Computed properties of MgCoMn3O8 (P63mc)

MgCoMn3O8 was derived from Mg2Mo3O8 (P63mc) by replacing Mo by Mn, then replacing 50% of the Mg by Co in an ordered pattern.

How was it computed?
PBEsol: plane-wave DFT (our DFT code), gave the structure
HSE06: hybrid DFT (our DFT code), relaxed for itself
SevenNet-l3i5: machine-learned potential, relaxed for itself

Computing times, on virtual CPUs of a shared AMD EPYC server
Method | k-points | One run
PBEsol (our DFT code) | 4×4×2 | 53 s on 1 CPU
r2SCAN (our DFT code) | 4×4×2 | 41 s on 2 CPUs
r2SCAN0 (our DFT code) | 3×3×2 | 2.2 min on 4 CPUs
HSE06 (our DFT code) | 3×3×2 | 74 s on 4 CPUs
HSE06 (VASP) | 2×2×1 | not given
SevenNet-l3i5 | n/a | 1 s on 1 CPU
PBEsol+DMFT (w2dynamics) | 8×8×4 | not given
One run is the wall time to compute the 26-atom cell from scratch, at fixed geometry with those k-points, plus any analysis of its bands, orbitals and charges, which differs between methods. Semilocal runs correct the energies, forces and stresses of r2SCAN0 (our DFT code) and HSE06 (our DFT code) for a coarse k-mesh, and a single run's time leaves them out. DMFT's k-points and times are for primitive cells, which can have fewer atoms, and one run covers its bands and all the iterations of its loop.

The formation energy's elemental references include antiferromagnetic fcc Mn. The HSE06 k-mesh is coarse, which can put its gap about 0.1 eV off. Bulk MgCoMn3O8 was computed with parallel spins. At its relaxed geometry under PBEsol, the lower of two antiparallel starts ends about 95 meV per magnetic atom lower, so the moment, gap and stability given are not the ground state's. A review of the runs doubts the band gap from r2SCAN0 (our DFT code), as the k-points may have missed a band edge, or a crossing of bands. A review of the runs doubts the band gap from r2SCAN0 (our DFT code), as the step to a band edge, which was taken from another method's bands, may not hold here.

Where are the atoms?
The crystal is hexagonal, P63mc (No. 186), with a = 5.705 Å, c = 9.212 Å. Its sites are O 2a (0, 0, 0.091), 2b (2/3, 1/3, 0.308), 6c (0.1580, 0.3161, 0.300), 6c (0.5163, 0.0326, 0.077); Co 2b (1/3, 2/3, 0.021); Mg 2b (1/3, 2/3, 0.415); Mn 6c (0.3254, 0.1627, 0.197).

What does the calculation predict?
Band gap (eV): PBEsol gives 0.27, HSE06 gives 2.56
Formation energy (eV/atom): PBEsol gives −1.754, HSE06 gives −1.852
Spin moment per atom (μB): PBEsol gives 0.92, HSE06 gives 0.92
Volume per atom (Å³): PBEsol gives 9.99, HSE06 gives 10.14, SevenNet-l3i5 gives 10.69

The PBEsol gap is so narrow that the bands may be crossed or inverted. r2SCAN0 typically makes a semiconductor's gap 0.7 eV too wide. The hybrid r2SCAN0 in our DFT code disagrees on the band gap, giving 3.78 eV. Dynamical mean-field theory (PBEsol+DMFT in w2dynamics; U = 8.1 eV and J = 0.88 eV on Co d; U = 6.8 eV and J = 0.76 eV on Mn d; a static U of 8 eV on O p) describes the paramagnet at 600 K. Such results depend on U and J, and a gap is typically 0.6 eV off. The paramagnet is an insulator, whose states are 65% Co and Mn d just below the gap and 85% just above. It has a gap of about 2.2 eV and unscreened d moments of up to 2.9 μB.

What is known of its stability?
At 0 K, PBEsol finds no imaginary vibration at the zone centre. Its PBEsol energy of mixing from Mg2Mn3O8 and Co2Mn3O8 in the P63mc structure is +20 meV/atom.